Computed properties of HfMo2Se2Te4 (P-6m2)

This crystal was built from WMo2Se2Te4 (P-6m2) by replacing W by Hf.

How was it computed?
We optimised the atoms and lattice with plane-wave r2SCAN+rVV10 in our DFT code, keeping the symmetry. For comparison we relaxed it with rVV10 (our DFT code).

Computing times, on virtual CPUs of a shared AMD EPYC server
Method | k-points | One run
r2SCAN+rVV10 (our DFT code) | 11×11×2 | 2.4 min on 1 CPU
rVV10 (our DFT code) | 11×11×2 | 2.2 min on 1 CPU
r2SCAN (our DFT code) | 11×11×2 | 89 s on 1 CPU
HSE06 (VASP) | 10×10×2 | not given
HSE06 (our DFT code) | 10×10×2 | 3.9 min on 8 CPUs
PBEsol+DMFT (w2dynamics) | 10×10×2 | not given
One run is the wall time to compute the 9-atom cell from scratch, at fixed geometry with those k-points, plus any analysis of its bands, orbitals and charges, which differs between methods. HSE06 (VASP) takes its exact exchange from every second k-point along each axis. DMFT's k-points and times are for primitive cells, which can have fewer atoms, and one run covers its bands and all the iterations of its loop.

Where are the atoms?
The crystal is hexagonal (P-6m2). Its primitive cell in JSON:
{"lattice_angstrom": [[1.7911, -3.1023, 0.0], [1.7911, 3.1023, 0.0], [0.0, 0.0, 21.3845]], "species": ["Se", "Se", "Mo", "Mo", "Te", "Te", "Te", "Te", "Hf"], "fractional": [[0.3333, 0.6667, 0.0787], [0.3333, 0.6667, 0.9213], [0.3333, 0.6667, 0.3179], [0.3333, 0.6667, 0.6821], [0.0, 0.0, 0.2346], [0.0, 0.0, 0.7654], [0.0, 0.0, 0.4011], [0.0, 0.0, 0.5989], [0.0, 0.0, 0.0]]}

Hf has 6 Se at 2.67 Å.

What does the calculation predict?
Property | Method and value
Formation energy (eV/atom) | r2SCAN+rVV10 gives −0.636, rVV10 gives −0.472
Volume per atom (Å³) | r2SCAN+rVV10 gives 26.40, rVV10 gives 27.01
Highest TO phonon at Γ (cm⁻¹) | r2SCAN+rVV10 gives 287, rVV10 gives 265

It has no band gap in r2SCAN+rVV10. Dynamical mean-field theory (PBEsol+DMFT in w2dynamics; U = 3.2 eV and J = 0.53 eV on Mo d; a static U of 3 eV on Se p and 2 eV on Te p) describes the paramagnet at 600 K. Such results depend on U and J, and some true Mott insulators stay metals. The paramagnet is a Fermi liquid. It has a mass enhancement of 1.0 and no large unscreened d moment.

What is known of its stability?
At 0 K, r2SCAN+rVV10 finds a vibration that is very soft or unstable.